Relaxed structures: Zr6SiSb2

One point defect at a time was put into Zr6SiSb2: Sb-on-Zr antisite (11-fold site); Si-on-Sb antisite. The perfect cell has 27 atoms. Its lattice was held, and the atoms relaxed.

Zr6SiSb2 (P31m), relaxed in r2SCAN:
{"group": "P31m", "cell": {"a": 7.562, "c": 3.951}, "sites": [["Sb", "2b", "1/3", "2/3", 0.4997], ["Si", "1a", 0, 0, 0.0004], ["Zr", "3c", 0, 0.2415, 0.5004], ["Zr", "3c", 0, 0.6042, 0.9996]]}

Zr6SiSb2 (P31m), relaxed in PBEsol:
{"group": "P31m", "cell": {"a": 7.497, "c": 3.898}, "sites": [["Sb", "2b", "1/3", "2/3", 0.5002], ["Si", "1a", 0, 0, 0.9997], ["Zr", "3c", 0, 0.3963, 0.0003], ["Zr", "3c", 0, 0.7573, 0.4996]]}

A neutral Sb-on-Zr antisite (11-fold site) in Zr6SiSb2 (P31m), 27-atom cell, relaxed in r2SCAN:
27
Lattice="7.5618 0 3.9506 -3.7809 6.5487 3.9506 -3.7809 -6.5487 3.9506" pbc="T T T"
Zr 0.966 -1.505 1.895
Zr 0.966 1.505 1.895
Zr -1.856 0 2.047
Zr -1.421 -2.583 3.933
Si 7.265 0 3.888
Zr -1.421 2.583 3.933
Si 0.007 0 3.951
Zr 3.028 0 3.994
Sb -3.696 -2.288 5.866
Sb 3.81 -2.224 5.935
Sb 3.81 2.224 5.935
Sb -3.696 2.288 5.866
Sb 0.044 -4.254 5.99
Zr 0.946 -1.523 5.962
Zr -1.87 0 5.966
Zr 0.946 1.523 5.962
Sb 0.044 4.254 5.99
Zr 2.309 -3.973 7.905
Zr -1.458 -2.602 7.919
Sb -4.909 0 7.871
Si -0.064 0 7.947
Zr 3.038 0 7.897
Zr -1.458 2.602 7.919
Zr 2.309 3.973 7.905
Zr -2.006 0 9.741
Zr 0.963 -1.543 9.918
Zr 0.963 1.543 9.918

A neutral Sb-on-Zr antisite (11-fold site) in Zr6SiSb2 (P31m), 27-atom cell, relaxed in PBEsol:
27
Lattice="7.4972 0 3.8982 -3.7486 6.4928 3.8982 -3.7486 -6.4928 3.8982" pbc="T T T"
Zr 0.968 -1.482 1.851
Zr 0.968 1.482 1.851
Zr -1.863 0 2.021
Si 7.183 0 3.822
Zr -1.41 -2.561 3.879
Si -0.005 0 3.9
Zr 3.011 0 3.938
Zr -1.41 2.561 3.879
Sb -3.663 -2.285 5.789
Sb -3.663 2.285 5.789
Sb 0.034 -4.204 5.911
Sb 3.774 -2.213 5.859
Zr 0.946 -1.508 5.89
Zr -1.881 0 5.9
Zr 0.946 1.508 5.89
Sb 3.774 2.213 5.859
Sb 0.034 4.204 5.911
Zr 2.281 -3.936 7.801
Zr -1.451 -2.587 7.818
Sb -4.762 0 7.757
Zr 3.028 0 7.802
Zr -1.451 2.587 7.818
Zr 2.281 3.936 7.801
Si -0.075 0 7.853
Zr -2.037 0 9.595
Zr 0.97 -1.528 9.795
Zr 0.97 1.528 9.795

A neutral Si-on-Sb antisite in Zr6SiSb2 (P31m), 27-atom cell, relaxed in r2SCAN:
{"group": "R3", "cell": {"a": 13.097, "c": 11.852}, "sites": [["Sb", "3a", 0, 0, 0.5005], ["Sb", "3a", 0, 0, 0.8326], ["Sb", "9b", 0.001, 0.3343, 0.1666], ["Si", "3a", 0, 0, 0.1669], ["Si", "9b", 0.0025, 0.6679, 0], ["Zr", "9b", 0.0778, 0.8321, 0.1664], ["Zr", "9b", 0.0798, 0.5856, 0.4992], ["Zr", "9b", 0.0799, 0.8268, 0.5012], ["Zr", "9b", 0.1963, 0.0674, 0.0033], ["Zr", "9b", 0.1965, 0.067, 0.3299], ["Zr", "9b", 0.2015, 0.4643, 0.3334]]}

A neutral Si-on-Sb antisite in Zr6SiSb2 (P31m), 27-atom cell, relaxed in PBEsol:
{"group": "R3", "cell": {"a": 12.986, "c": 11.695}, "sites": [["Sb", "3a", 0, 0, 0.5005], ["Sb", "3a", 0, 0, 0.8326], ["Sb", "9b", 0.001, 0.3342, 0.1666], ["Si", "3a", 0, 0, 0.1669], ["Si", "9b", 0.0026, 0.6679, 0], ["Zr", "9b", 0.078, 0.8329, 0.1663], ["Zr", "9b", 0.0803, 0.5852, 0.4991], ["Zr", "9b", 0.0804, 0.8278, 0.5013], ["Zr", "9b", 0.1963, 0.067, 0.0031], ["Zr", "9b", 0.1964, 0.0667, 0.3301], ["Zr", "9b", 0.2013, 0.4645, 0.3334]]}
